Relaxed structures: Pd2HgCoO4

In Pd2HgCoO4, every Co atom was replaced by Mg, Fe or Ni. Each began in the structure of Pd2HgCoO4, and the atoms and the lattice relaxed within its symmetry.

Pd2HgCoO4 (C2/m), relaxed in LDA (VASP):
{"group": "C2/m", "cell": {"a": 11.807, "b": 2.805, "c": 5.966, "beta": 93.42}, "sites": [["Co", "2b", 0, 0.5, 0], ["Hg", "2c", 0, 0, 0.5], ["O", "4i", 0.0781, 0, 0.152], ["O", "4i", 0.0947, 0.5, 0.7703], ["Pd", "4i", 0.2436, 0, 0.186]]}
